CaCdCo5Zn5 (P3m1)

This crystal was derived from Ca2Ni5Zn5 (P-3m1; itself made from CaCu5 by substitution) by replacing 50% of the Ca by Cd in an ordered pattern, then replacing Ni by Co.

How was it computed?
The DFT code relaxed the cell in PBEsol, with the DFT code's soft PAW datasets, plane waves to 420 eV, Gaussian smearing of 0.1 eV. That geometry also served for r2SCAN. A copy was also relaxed with the machine-learned potential MACE-MPA-0.

Computing times, on virtual CPUs of a shared Intel Xeon (Granite Rapids) server
Method | k-points | One run
PBEsol | 7×7×4 | 79 s on 4 CPUs
r2SCAN | 7×7×4 | 6.9 min on 2 CPUs
MACE-MPA-0 | n/a | under 1 s on 1 CPU
One run is the wall time to compute the 12-atom cell from scratch, at fixed geometry with those k-points, plus any analysis of its bands, orbitals and charges, which differs between methods.

The density of states is a broadened average over interpolated bands, and can be 20% or more from the value at the Fermi level itself. The spins were started parallel, and another order may lie lower.

What does the calculation predict?
Property | Method and value
Formation energy (eV/atom) | PBEsol gives 0.062, MACE-MPA-0 gives 0.037
Spin moment per atom (μB) | PBEsol gives 0.52, r2SCAN gives 0.63
Volume per atom (Å³) | PBEsol gives 14.30, MACE-MPA-0 gives 15.13
Bulk modulus (GPa) | MACE-MPA-0 gives 91
Density of states within 0.4 eV of E_F (states/eV per atom) | PBEsol gives 0.91, r2SCAN gives 0.70

It has no band gap in PBEsol, and the states at the Fermi level are mainly Co d.

What is known of its stability?
At 0 K, MACE-MPA-0 finds no imaginary vibration in a supercell of 48 atoms. In PBEsol it is unstable against its elements.

Where are the atoms?
Trigonal, P3m1 (No. 156), with a = 4.909 Å, c = 8.224 Å
Cd 1a (0, 0, 0.683)
Ca 1a (0, 0, 0.286)
Co 1b (1/3, 2/3, 0.745), 1c (2/3, 1/3, 0.259), 3d (0.5008, 0.0016, 0.504)
Zn 1c (2/3, 1/3, 0.747), 3d (0.0005, 0.5002, 0.003), 1b (1/3, 2/3, 0.261)